Crystal record: Mn3CoPtNi (P4mm)

This crystal was modelled from Fe3CoPtNi (P4mm; itself made from NiFe by substitution) by replacing Fe by Mn.

How was it computed?
We optimised the atoms and lattice with plane-wave PBEsol in GPAW, keeping the symmetry. We then ran r2SCAN (VASP) on the result. For comparison we relaxed it with the machine-learned potential SevenNet-l3i5.

Computing times, on virtual CPUs of a shared Intel Xeon server
Method | k-points | One run
PBEsol (GPAW) | 15×15×4 | 3.4 min on 8 CPUs
r2SCAN (VASP) | 15×15×4 | not given
SevenNet-l3i5 | n/a | under 1 s on 1 CPU
One run is the wall time to compute the 6-atom cell from scratch, at fixed geometry with those k-points, plus any analysis of its bands, orbitals and charges, which differs between methods.

The cell's proportions changed by 26% as it relaxed. The formation energy's elemental references include antiferromagnetic fcc Mn. The density of states is a broadened average over interpolated bands, and can be 20% or more from the value at the Fermi level itself. The spins were started parallel, and another order may lie lower.

Where are the atoms?
The crystal is tetragonal (P4mm). Its primitive cell in extended XYZ format, in Å:
6
Lattice="2.9271 0 0 0 2.9271 0 0 0 8.84" pbc="T T T"
Mn 0 0 8.675
Mn 0 0 3.128
Mn 0 0 5.872
Co 1.464 1.464 4.492
Ni 1.464 1.464 7.292
Pt 1.464 1.464 1.481

What does the calculation predict?
Formation energy (eV/atom): PBEsol gives −0.012, SevenNet-l3i5 gives −0.195
Spin moment per atom (μB): PBEsol gives 2.21, r2SCAN gives 2.32
Volume per atom (Å³): PBEsol gives 12.62, SevenNet-l3i5 gives 13.16
Bulk modulus (GPa): SevenNet-l3i5 gives 135
Density of states at E_F (states/eV per atom): PBEsol gives 0.68, r2SCAN gives 0.24

It has no band gap in PBEsol. In Quantum ESPRESSO, PBEsol gives a density of states at E_F of 0.58 states/eV per atom.

What is known of its stability?
At 0 K, SevenNet-l3i5 finds it unstable, with imaginary vibration in a supercell of 24 atoms (down to 116i cm⁻¹).